Relaxed structures: NaAg4Cl5

Films of NaAg4Cl5 with (100) faces were cut to different thicknesses. Each has the bulk's composition, and bare surfaces. Indices refer to the conventional cell of the ordered crystal (I4/mmm). On the cubic axes of the simpler crystal in which Na and Ag aren't told apart, (100) is of the type {110}. The in-plane lattice was held at the bulk's, and all atoms relaxed.

NaAg4Cl5 (I4/mmm), relaxed in PBEsol (VASP):
{"group": "I4/mmm", "cell": {"a": 3.87, "c": 27.277}, "sites": [["Ag", "4e", 0, 0, 0.2014], ["Ag", "4e", 0, 0, 0.4001], ["Cl", "2b", 0, 0, 0.5], ["Cl", "4e", 0, 0, 0.1022], ["Cl", "4e", 0, 0, 0.3003], ["Na", "2a", 0, 0, 0]]}

The (100) surface of NaAg4Cl5 (I4/mmm), 3.9 Å film, relaxed in r2SCAN (VASP):
20
Lattice="27.733 0 0 0 3.924 0 0 0 14.9346" pbc="T T F"
Cl 5.478 1.962 6.23
Cl 22.255 1.962 6.23
Cl 10.85 1.962 6.345
Cl 16.883 1.962 6.345
Cl 0 1.962 6.587
Na 13.867 1.962 6.637
Ag 2.732 1.962 6.938
Ag 25.001 1.962 6.938
Ag 8.081 1.962 7.004
Ag 19.652 1.962 7.004
Ag 5.786 0 7.931
Ag 21.947 0 7.931
Ag 11.134 0 7.997
Ag 16.599 0 7.997
Na 0 0 8.298
Cl 13.867 0 8.347
Cl 3.017 0 8.589
Cl 24.716 0 8.589
Cl 8.388 0 8.704
Cl 19.345 0 8.704

The (100) surface of NaAg4Cl5 (I4/mmm), 3.9 Å film, relaxed in PBEsol (VASP):
20
Lattice="27.2763 0 0 0 3.8698 0 0 0 14.9346" pbc="T T F"
Cl 5.32 1.935 6.197
Cl 21.956 1.935 6.197
Cl 10.578 1.935 6.387
Cl 16.698 1.935 6.387
Cl 0 1.935 6.524
Na 13.638 1.935 6.668
Ag 2.618 1.935 6.988
Ag 24.659 1.935 6.988
Ag 7.835 1.935 7.12
Ag 19.441 1.935 7.12
Ag 5.803 0 7.815
Ag 21.473 0 7.815
Ag 11.021 0 7.947
Ag 16.256 0 7.947
Na 0 0 8.267
Cl 13.638 0 8.41
Cl 3.06 0 8.547
Cl 24.216 0 8.547
Cl 8.318 0 8.738
Cl 18.958 0 8.738

The (100) surface of NaAg4Cl5 (I4/mmm), 5.8 Å film, relaxed in r2SCAN (VASP):
30
Lattice="27.733 0 0 0 3.924 0 0 0 16.8692" pbc="T T F"
Cl 0 1.962 6.429
Cl 5.4 1.962 6.436
Cl 22.333 1.962 6.436
Cl 10.826 1.962 6.504
Cl 16.907 1.962 6.504
Ag 2.696 1.962 6.574
Ag 8.114 1.962 6.602
Na 13.867 1.962 6.624
Ag 19.619 1.962 6.602
Ag 25.037 1.962 6.574
Na 0 0 8.435
Cl 2.694 0 8.435
Ag 5.417 0 8.435
Cl 8.126 0 8.435
Ag 10.915 0 8.435
Cl 13.867 0 8.435
Ag 16.818 0 8.435
Cl 19.607 0 8.435
Ag 22.316 0 8.435
Cl 25.039 0 8.435
Na 13.867 1.962 10.246
Ag 2.696 1.962 10.295
Ag 8.114 1.962 10.267
Ag 19.619 1.962 10.267
Ag 25.037 1.962 10.295
Cl 0 1.962 10.44
Cl 5.4 1.962 10.434
Cl 10.826 1.962 10.365
Cl 16.907 1.962 10.365
Cl 22.333 1.962 10.434

The (100) surface of NaAg4Cl5 (I4/mmm), 5.8 Å film, relaxed in PBEsol (VASP):
30
Lattice="27.2763 0 0 0 3.8698 0 0 0 16.8692" pbc="T T F"
Cl 0 1.935 6.405
Cl 5.279 1.935 6.465
Cl 10.57 1.935 6.545
Cl 16.706 1.935 6.545
Cl 21.998 1.935 6.465
Ag 2.623 1.935 6.608
Ag 7.92 1.935 6.635
Na 13.638 1.935 6.618
Ag 19.356 1.935 6.635
Ag 24.653 1.935 6.608
Na 0 0 8.435
Cl 2.679 0 8.435
Ag 5.338 0 8.435
Cl 7.98 0 8.435
Ag 10.727 0 8.435
Cl 13.638 0 8.435
Ag 16.549 0 8.435
Cl 19.297 0 8.435
Ag 21.939 0 8.435
Cl 24.597 0 8.435
Ag 7.92 1.935 10.235
Ag 19.356 1.935 10.235
Ag 2.623 1.935 10.261
Cl 10.57 1.935 10.324
Na 13.638 1.935 10.251
Cl 16.706 1.935 10.324
Ag 24.653 1.935 10.261
Cl 5.279 1.935 10.404
Cl 21.998 1.935 10.404
Cl 0 1.935 10.464

The (100) surface of NaAg4Cl5 (I4/mmm), 7.7 Å film, relaxed in r2SCAN (VASP):
40
Lattice="27.733 0 0 0 3.924 0 0 0 18.8038" pbc="T T F"
Cl 10.766 1.962 6.235
Cl 16.967 1.962 6.235
Cl 5.365 1.962 6.389
Na 13.867 1.962 6.433
Cl 22.368 1.962 6.389
Cl 0 1.962 6.626
Ag 8.095 1.962 6.73
Ag 19.639 1.962 6.73
Ag 2.688 1.962 6.894
Ag 25.045 1.962 6.894
Ag 11.007 0 8.024
Ag 16.726 0 8.024
Ag 5.506 0 8.217
Cl 13.867 0 8.17
Ag 22.227 0 8.217
Na 0 0 8.512
Cl 8.258 0 8.532
Cl 19.475 0 8.532
Cl 2.739 0 8.723
Cl 24.994 0 8.723
Cl 11.127 1.962 10.081
Cl 16.606 1.962 10.081
Cl 5.609 1.962 10.272
Na 13.867 1.962 10.292
Cl 22.124 1.962 10.272
Cl 0 1.962 10.634
Ag 8.361 1.962 10.587
Ag 19.372 1.962 10.587
Ag 2.859 1.962 10.78
Ag 24.874 1.962 10.78
Ag 11.178 0 11.909
Ag 16.555 0 11.909
Ag 5.772 0 12.073
Ag 21.961 0 12.073
Cl 13.867 0 12.178
Na 0 0 12.371
Cl 8.502 0 12.415
Cl 19.231 0 12.415
Cl 3.1 0 12.569
Cl 24.633 0 12.569

The (100) surface of NaAg4Cl5 (I4/mmm), 7.7 Å film, relaxed in PBEsol (VASP):
40
Lattice="27.2763 0 0 0 3.8698 0 0 0 18.8038" pbc="T T F"
Cl 5.118 1.935 6.291
Cl 22.158 1.935 6.291
Cl 10.248 1.935 6.375
Na 13.638 1.935 6.432
Cl 17.029 1.935 6.375
Cl 0 1.935 6.567
Ag 2.566 1.935 6.957
Ag 7.665 1.935 7.008
Ag 19.611 1.935 7.008
Ag 24.71 1.935 6.957
Ag 5.553 0 8.027
Ag 10.79 0 8.038
Ag 16.486 0 8.038
Ag 21.723 0 8.027
Cl 13.638 0 8.132
Na 0 0 8.482
Cl 2.71 0 8.734
Cl 24.566 0 8.734
Cl 8.157 0 8.781
Cl 19.119 0 8.781
Cl 5.481 1.935 10.023
Cl 21.795 1.935 10.023
Cl 10.928 1.935 10.07
Cl 16.349 1.935 10.07
Na 13.638 1.935 10.322
Cl 0 1.935 10.672
Ag 2.848 1.935 10.765
Ag 8.085 1.935 10.777
Ag 19.191 1.935 10.777
Ag 24.429 1.935 10.765
Ag 5.973 0 11.796
Ag 11.072 0 11.847
Ag 16.204 0 11.847
Ag 21.303 0 11.796
Cl 13.638 0 12.237
Na 0 0 12.372
Cl 3.39 0 12.429
Cl 23.886 0 12.429
Cl 8.52 0 12.513
Cl 18.756 0 12.513
